Relaxed structures: LaLuO3

In LaLuO3, every La atom was replaced by Al, Sc or Y. Each began in the structure of LaLuO3, and the atoms and the lattice relaxed within its symmetry.

YLuO3 (P3m1), held on the lattice of LaLuO3, relaxed in PBEsol (VASP):
{"group": "P3m1", "cell": {"a": 3.729, "c": 5.855}, "sites": [["Lu", "1c", "2/3", "1/3", 0.2637], ["O", "1a", 0, 0, 0.3459], ["O", "1b", "1/3", "2/3", 0.9972], ["O", "1c", "2/3", "1/3", 0.6392], ["Y", "1a", 0, 0, 0.754]]}
